Relaxed structures: As2Se5

In As2Se5, one Se atom in 20 (next to 1 As and 1 Se) was replaced by P, Sb or I. All runs used one cell of 28 atoms, in which the atoms and the lattice relaxed.

As2Se5 (Fdd2), relaxed in r2SCAN:
{"group": "Fdd2", "cell": {"a": 11.647, "b": 29.679, "c": 6.219}, "sites": [["As", "16b", 0.046, 0.1071, 0.0328], ["Se", "8a", 0, 0, 0.2771], ["Se", "16b", 0.0338, 0.397, 0.177], ["Se", "16b", 0.1127, 0.2845, 0.3077]]}

P substituting for Se (next to 1 As and 1 Se) in As2Se5 (Fdd2), 1 in 20, spin-polarized, relaxed in PBEsol:
28
Lattice="-0.2815 0.2272 5.7096 -5.9782 0.2774 3.1085 0.8723 -29.6691 -1.0778" pbc="T T T"
Se 0.22 -15.313 0.052
As -0.003 -3.016 0.053
Se -1.602 -5.54 1.484
As -2.951 -3.551 1.622
Se -0.942 -14.12 1.694
Se -2.869 -21.896 1.868
Se -1.368 -10.537 2.278
Se -0.85 -2.522 2.282
Se -4.875 -0.661 2.649
Se -0.921 -20.998 2.836
As -1.832 -18.799 3.16
Se -0.278 -29.44 3.286
As -2.952 -24.971 3.63
Se -4.111 -22.862 3.599
Se 0.311 -17.888 3.811
Se -3.931 -3.863 3.804
Se -3.816 -15.893 4.178
Se -4.73 -26.318 4.501
As -5.667 -11.802 4.575
As -4.814 -18.013 4.69
As -0.136 -26.297 4.967
Se -1.37 -28.368 5.053
Se -2.725 -19.007 5.395
Se -1.861 -24.845 5.771
Se -3.111 -6.842 5.853
As -3.122 -10.05 6.107
Se -4.67 -11.792 6.754
P -3.961 -8.267 7.346

P substituting for Se (next to 1 As and 1 Se) in As2Se5 (Fdd2), 1 in 20, spin-polarized, relaxed in r2SCAN:
28
Lattice="-0.1493 0.1766 6.0613 -5.8978 0.2267 3.1651 0.7101 -30.3589 -0.8416" pbc="T T T"
As 0.202 -12.243 1.79
As -2.778 -3.984 1.832
Se -0.951 -14.354 1.857
Se -1.526 -6.034 1.953
Se -2.824 -22.455 2.185
Se -0.831 -2.637 2.275
Se -1.628 -10.903 2.611
Se -4.825 -0.725 2.8
Se -0.918 -21.587 3.237
As -5.768 -2.881 3.282
As -1.767 -19.354 3.513
Se -5.469 -15.278 3.532
Se -0.267 -30.197 3.848
As -3.104 -25.594 3.825
Se -4.165 -23.431 3.827
Se -3.682 -3.814 4.06
Se -4.975 -26.879 4.598
Se -3.69 -16.2 4.747
As -4.688 -18.362 5.082
As -0.267 -26.964 5.332
Se -1.454 -29.057 5.501
Se -2.651 -19.452 5.746
Se -2.051 -25.501 5.98
Se -2.796 -7.189 6.428
As -3.052 -10.434 6.658
Se -4.708 -12.126 7.132
Se -5.557 -18.165 7.315
P -4.032 -8.577 7.678

Sb substituting for Se (next to 1 As and 1 Se) in As2Se5 (Fdd2), 1 in 20, spin-polarized, relaxed in PBEsol:
28
Lattice="-0.1143 0.0143 5.7347 -5.9267 -0.0832 2.9746 -0.4698 -29.5736 -0.0652" pbc="T T T"
Se -1.235 -6.201 0.938
Se -1.382 -15.04 1.236
Se -0.44 -3.128 1.971
Se -4.196 -1.443 2.431
Se -3.246 -22.15 2.579
As -1.075 -11.943 2.766
Se -2.35 -13.959 3.073
Se -2.797 -10.235 3.107
Se -3.606 -4.771 3.143
Se -1.835 -20.834 3.909
Se -4.58 -23.443 4.005
As -3.16 -18.828 4.062
As -3.211 -25.415 4.169
Se -1.177 -17.627 4.746
Se -5.078 -26.719 4.942
Se -5.256 -15.972 4.984
Se -1.622 -28.344 5.42
As -6.203 -18.116 5.51
Se -3.008 -7.488 5.582
Se -2.202 -25.096 6.331
Se -4.12 -19.091 6.25
As -2.582 -4.141 6.839
As -4.188 -10.583 6.852
Se -5.842 -0.135 6.943
Sb -4.704 -8.039 7.436
Se -6.058 -11.704 7.912
As -5.666 -3.404 8.41
As -6.221 -26.418 8.523

I substituting for Se (next to 1 As and 1 Se) in As2Se5 (Fdd2), 1 in 20, spin-polarized, relaxed in PBEsol:
28
Lattice="-0.1446 -0.1379 5.8093 -5.9688 -0.1723 3.0275 -0.5589 -29.909 0.6127" pbc="T T T"
Se -0.758 -2.95 1.476
Se -0.82 -15.142 1.925
As -3.539 -11.172 2.168
Se -4.349 -1.49 2.277
Se -3.784 -4.83 2.82
Se -5.566 -12.088 3.06
Se -3.564 -22.552 3.283
Se -2.015 -13.926 3.531
As -0.657 -11.931 3.621
Se -2.535 -10.573 4.263
Se -2.03 -21.311 4.557
Se -3.59 -6.951 4.62
Se -4.837 -23.853 4.754
As -3.317 -19.299 4.838
As -3.483 -25.845 4.862
Se -1.308 -18.14 5.529
Se -5.37 -27.128 5.626
Se -1.801 -6.132 5.787
Se -1.856 -28.781 6.009
Se -5.151 -16.549 6.09
As -6.328 -18.629 6.359
As -2.931 -4.151 6.522
Se -2.458 -25.55 7.017
Se -4.253 -19.674 7.031
I -4.537 -8.985 7.074
Se -6.512 -30.134 7.5
As -5.909 -3.584 8.13
As -6.51 -26.948 9.266
